Computed properties of Ta2MoN3 (Pmc21)

The starting structure is that of TaN (P-62m), with 1/3 of the Ta replaced by Mo in one ordered arrangement.

r2SCAN: meta-GGA DFT (our DFT code), gave the structure
HSE06: hybrid DFT (our DFT code), at the r2SCAN geometry
PBEsol: plane-wave DFT (our DFT code), relaxed for itself

Computing times, on virtual CPUs of a shared Intel Xeon server
Method | k-points | One run
r2SCAN (our DFT code) | 10×3×6 | 2.1 min on 1 CPU
r2SCAN (VASP) | 10×3×6 | not given
PBEsol (our DFT code) | 10×3×6 | 72 s on 1 CPU
r2SCAN+SOC (our DFT code) | 10×3×6 | 2.5 min on 2 CPUs
HSE06 (our DFT code) | 10×3×6 | 3 min on 4 CPUs
HISS (our DFT code) | 10×3×6 | 3.3 min on 4 CPUs
PBEsol+DMFT (w2dynamics) | 12×8×4 | not given
One run is the wall time to compute the 12-atom cell from scratch, at fixed geometry with those k-points, plus any analysis of its bands, orbitals and charges, which differs between methods. DMFT's k-points and times are for primitive cells, which can have fewer atoms, and one run covers its bands and all the iterations of its loop.

HSE06 tends to make a metal's bands too wide and its moments too large, so a GGA is often nearer to measurement. The density of states is a broadened average over interpolated bands, and can be 20% or more from the value at the Fermi level itself.

Property | Method and value
Formation energy (eV/atom) | r2SCAN gives −0.944, PBEsol gives −0.963
Volume per atom (Å³) | r2SCAN gives 11.20, PBEsol gives 11.02
Bulk modulus (GPa) | PBEsol gives 321
Density of states within 0.4 eV of E_F (states/eV per atom) | r2SCAN gives 0.41, HSE06 gives 0.33, PBEsol gives 0.41
Shear modulus (GPa) | PBEsol gives 135
Debye temperature from elasticity (K) | PBEsol gives 491

It has no band gap in r2SCAN, and the states at the Fermi level are mainly Mo d and Ta d. It has none in HSE06 or HISS either. Dynamical mean-field theory (PBEsol+DMFT in w2dynamics; U = 3.7 eV and J = 0.53 eV on Mo d; a static U of 6 eV on N p) describes the paramagnet at 600 K. Such results depend on U and J, and some true Mott insulators stay metals. The paramagnet is a Fermi liquid. It has a mass enhancement of 1.1 and no large unscreened d moment.

At 0 K, PBEsol finds no imaginary vibration at the zone centre.

data_Ta2MoN3
_symmetry_space_group_name_H-M 'Pmc21'
_symmetry_Int_Tables_number 26
_cell_length_a 2.892
_cell_length_b 8.934
_cell_length_c 5.2
_cell_angle_alpha 90
_cell_angle_beta 90
_cell_angle_gamma 90
loop_
_atom_site_label
_atom_site_fract_x
_atom_site_fract_y
_atom_site_fract_z
N1 0 0.2485 0.8884
N2 0 0.4454 0.2991
N3 0 0.0536 0.3109
Mo1 0.5 0.0819 0.0075
Ta1 0 0.2484 0.4993
Ta2 0.5 0.5844 0.4949